In5GaPBi5 (Pmm2)

This crystal was derived from In5GaSbBi5 (Pmm2; itself made from InBi by substitution) by replacing Sb by P.

The geometry is from PBE+D3(BJ) (VASP, 450 eV cutoff) under symmetry constraints.

Computing times, on virtual CPUs of a shared server
Method | k-points | One run
PBE+D3(BJ) (VASP) | 7×7×2 | 3 min on 8 CPUs
One run is the wall time to compute the 12-atom cell from scratch, at fixed geometry with those k-points, plus any analysis of its bands, orbitals and charges, which differs between methods.

The density of states is a broadened average over interpolated bands, and can be 20% or more from the value at the Fermi level itself. The formation energy's elemental references include orthorhombic P. A review of the runs doubts the density of states, as the average over energy may be far from the value at the Fermi level itself, and can even change the other way.

data_In5GaPBi5
_symmetry_space_group_name_H-M 'Pmm2'
_symmetry_Int_Tables_number 25
_cell_length_a 4.776
_cell_length_b 4.779
_cell_length_c 14.558
_cell_angle_alpha 90
_cell_angle_beta 90
_cell_angle_gamma 90
loop_
_atom_site_label
_atom_site_fract_x
_atom_site_fract_y
_atom_site_fract_z
Ga1 0.5 0.5 0.9963
In1 0 0 0.9964
In2 0.5 0.5 0.654
In3 0 0 0.6541
In4 0.5 0.5 0.341
In5 0 0 0.3406
P1 0 0.5 0.5573
Bi1 0 0.5 0.867
Bi2 0.5 0 0.7911
Bi3 0.5 0 0.4728
Bi4 0 0.5 0.2032
Bi5 0.5 0 0.1262

In PBE+D3(BJ) it is unstable against its elements.

Property | PBE+D3(BJ)
Formation energy (eV/atom) | 0.040
Volume per atom (Å³) | 27.69
Density of states within 0.4 eV of E_F (states/eV per atom) | 0.34

It has no band gap in PBE+D3(BJ).